Relaxed structures: YAl2

One point defect at a time was put into YAl2: Al vacancy; Y vacancy; O interstitial. The perfect cell has 48 atoms. Its lattice was held, and the atoms relaxed.

YAl2 (Fd-3m), relaxed in r2SCAN+D3(BJ)-ATM:
{"group": "Fd-3m", "origin": 2, "cell": {"a": 7.822}, "sites": [["Al", "16c", 0, 0, 0], ["Y", "8b", 0.125, 0.125, 0.625]]}

A neutral Al vacancy in YAl2 (Fd-3m), 48-atom cell, relaxed in r2SCAN:
{"group": "R-3m", "cell": {"a": 11.107, "c": 27.207}, "sites": [["Al", "3a", 0, 0, 0], ["Al", "9d", 0, 0.5, 0.5], ["Al", "9e", 0, 0.5, 0], ["Al", "18h", 0.0823, 0.1646, 0.4163], ["Al", "18h", 0.0834, 0.1669, 0.9167], ["Al", "36i", 0, 0.2494, 0.2499], ["Y", "6c", 0, 0, 0.1874], ["Y", "6c", 0, 0, 0.3114], ["Y", "18h", 0.0005, 0.5003, 0.6878], ["Y", "18h", 0.0028, 0.5014, 0.812]]}

A neutral Al vacancy in YAl2 (Fd-3m), 48-atom cell, relaxed in PBE:
{"group": "R-3m", "cell": {"a": 11.138, "c": 27.282}, "sites": [["Al", "3a", 0, 0, 0], ["Al", "9d", 0, 0.5, 0.5], ["Al", "9e", 0, 0.5, 0], ["Al", "18h", 0.0823, 0.1645, 0.4168], ["Al", "18h", 0.0834, 0.1669, 0.9167], ["Al", "36i", 0, 0.2494, 0.2499], ["Y", "6c", 0, 0, 0.1873], ["Y", "6c", 0, 0, 0.3115], ["Y", "18h", 0.0004, 0.5002, 0.6878], ["Y", "18h", 0.0028, 0.5014, 0.8121]]}

A neutral Al vacancy in YAl2 (Fd-3m), 48-atom cell, relaxed in r2SCAN+D3(BJ)-ATM:
{"group": "R-3m", "cell": {"a": 11.063, "c": 27.098}, "sites": [["Al", "3a", 0, 0, 0], ["Al", "9d", 0, 0.5, 0.5], ["Al", "9e", 0, 0.5, 0], ["Al", "18h", 0.0823, 0.1645, 0.4165], ["Al", "18h", 0.0834, 0.1669, 0.9167], ["Al", "36i", 0.0001, 0.2494, 0.2499], ["Y", "6c", 0, 0, 0.1874], ["Y", "6c", 0, 0, 0.3114], ["Y", "18h", 0.0005, 0.5002, 0.6878], ["Y", "18h", 0.0025, 0.5013, 0.812]]}

A neutral Y vacancy in YAl2 (Fd-3m), 48-atom cell, relaxed in r2SCAN:
{"group": "F-43m", "cell": {"a": 15.708}, "sites": [["Al", "16e", 0.0619, 0.0619, 0.9381], ["Al", "16e", 0.0622, 0.0622, 0.4378], ["Al", "48h", 0.0598, 0.1858, 0.8142], ["Al", "48h", 0.0615, 0.1869, 0.3131], ["Y", "4c", 0.25, 0.25, 0.25], ["Y", "16e", 0.125, 0.125, 0.125], ["Y", "16e", 0.133, 0.133, 0.633], ["Y", "24f", 0, 0, 0.2504]]}

A neutral Y vacancy in YAl2 (Fd-3m), 48-atom cell, relaxed in PBE:
{"group": "F-43m", "cell": {"a": 15.751}, "sites": [["Al", "16e", 0.0618, 0.0618, 0.9382], ["Al", "16e", 0.0622, 0.0622, 0.4378], ["Al", "48h", 0.0598, 0.1858, 0.8142], ["Al", "48h", 0.0616, 0.1869, 0.3131], ["Y", "4c", 0.25, 0.25, 0.25], ["Y", "16e", 0.1251, 0.1251, 0.1251], ["Y", "16e", 0.1333, 0.1333, 0.6333], ["Y", "24f", 0, 0, 0.2505]]}

A neutral Y vacancy in YAl2 (Fd-3m), 48-atom cell, relaxed in r2SCAN+D3(BJ)-ATM:
{"group": "F-43m", "cell": {"a": 15.645}, "sites": [["Al", "16e", 0.0619, 0.0619, 0.9381], ["Al", "16e", 0.0622, 0.0622, 0.4378], ["Al", "48h", 0.06, 0.1859, 0.8141], ["Al", "48h", 0.0615, 0.1869, 0.3131], ["Y", "4c", 0.25, 0.25, 0.25], ["Y", "16e", 0.1251, 0.1251, 0.1251], ["Y", "16e", 0.1329, 0.1329, 0.6329], ["Y", "24f", 0, 0, 0.2504]]}

A neutral O interstitial in YAl2 (Fd-3m), 48-atom cell, relaxed in r2SCAN:
{"group": "Imm2", "cell": {"a": 11.107, "b": 11.107, "c": 15.708}, "sites": [["Al", "4c", 0.1223, 0.5, 0.9379], ["Al", "4c", 0.1243, 0.5, 0.4368], ["Al", "4c", 0.1263, 0, 0.9366], ["Al", "4c", 0.1368, 0, 0.4437], ["Al", "4d", 0, 0.1249, 0.5651], ["Al", "4d", 0, 0.1267, 0.059], ["Al", "4d", 0, 0.3749, 0.0628], ["Al", "4d", 0, 0.3752, 0.5619], ["Al", "8e", 0.1248, 0.2502, 0.6873], ["Al", "8e", 0.125, 0.2502, 0.187], ["Al", "8e", 0.2432, 0.3753, 0.812], ["Al", "8e", 0.2487, 0.3751, 0.3121], ["O", "2a", 0, 0, 0.3781], ["Y", "2a", 0, 0, 0.2382], ["Y", "2a", 0, 0, 0.7511], ["Y", "2b", 0, 0.5, 0.2507], ["Y", "2b", 0, 0.5, 0.7493], ["Y", "4c", 0.2484, 0.5, 0.6237], ["Y", "4c", 0.25, 0.5, 0.1265], ["Y", "4d", 0, 0.2371, 0.3741], ["Y", "4d", 0, 0.2501, 0.8748], ["Y", "8e", 0.2495, 0.2499, 0.4995]]}

A neutral O interstitial in YAl2 (Fd-3m), 48-atom cell, relaxed in PBE:
49
Lattice="0 7.8757 7.8757 7.8757 0 7.8757 7.8757 7.8757 0" pbc="T T T"
Al 4.989 4.914 0.946
Al 0.997 0.99 0.997
Al 2.963 2.945 0.995
Al 6.927 6.895 0.972
Al 6.953 4.914 2.91
Al 5.032 7.001 2.867
Al 2.951 0.926 2.951
Al 0.995 2.945 2.963
Y 3.95 3.742 3.95
O 3.95 5.945 3.95
Y 7.882 7.867 3.953
Al 4.948 0.926 4.948
Al 6.904 2.945 4.936
Al 8.862 4.917 4.944
Al 10.831 6.876 4.944
Al 4.932 8.902 4.932
Al 6.902 10.827 4.937
Al 0.946 4.914 4.989
Al 2.867 7.001 5.032
Y 5.817 5.893 5.817
Y 9.842 9.821 5.933
Al 6.902 0.99 6.902
Al 4.936 2.945 6.904
Al 10.831 4.917 6.913
Al 0.972 6.895 6.927
Al 8.866 6.881 6.909
Al 6.904 8.851 6.904
Al 4.937 10.827 6.902
Al 2.91 4.914 6.953
Y 7.887 3.953 7.887
Y 3.953 7.867 7.882
Y 11.821 7.868 7.893
Y 7.887 11.803 7.887
Al 4.944 4.917 8.862
Al 6.909 6.881 8.866
Al 8.87 8.851 8.87
Al 10.838 10.827 8.873
Y 5.933 9.821 9.842
Y 13.796 9.871 9.855
Y 9.855 13.778 9.855
Y 9.958 5.893 9.958
Al 6.913 4.917 10.831
Al 4.944 6.876 10.831
Al 10.843 8.902 10.843
Al 8.873 10.827 10.838
Y 7.893 7.868 11.821
Y 11.825 11.83 11.825
Y 9.855 9.871 13.796
Y 13.795 13.778 13.795

A neutral O interstitial in YAl2 (Fd-3m), 48-atom cell, relaxed in r2SCAN+D3(BJ)-ATM:
{"group": "Imm2", "cell": {"a": 11.063, "b": 11.063, "c": 15.645}, "sites": [["Al", "4c", 0.1222, 0.5, 0.9378], ["Al", "4c", 0.1242, 0.5, 0.4368], ["Al", "4c", 0.1262, 0, 0.9366], ["Al", "4c", 0.137, 0, 0.4438], ["Al", "4d", 0, 0.1249, 0.5652], ["Al", "4d", 0, 0.1267, 0.0589], ["Al", "4d", 0, 0.3749, 0.0628], ["Al", "4d", 0, 0.3752, 0.5619], ["Al", "8e", 0.1247, 0.2501, 0.6874], ["Al", "8e", 0.125, 0.2502, 0.187], ["Al", "8e", 0.2433, 0.3753, 0.812], ["Al", "8e", 0.2487, 0.375, 0.3122], ["O", "2a", 0, 0, 0.378], ["Y", "2a", 0, 0, 0.238], ["Y", "2a", 0, 0, 0.7511], ["Y", "2b", 0, 0.5, 0.2508], ["Y", "2b", 0, 0.5, 0.7493], ["Y", "4c", 0.2485, 0.5, 0.6237], ["Y", "4c", 0.2499, 0.5, 0.1265], ["Y", "4d", 0, 0.2371, 0.3741], ["Y", "4d", 0, 0.25, 0.8748], ["Y", "8e", 0.2495, 0.2499, 0.4995]]}
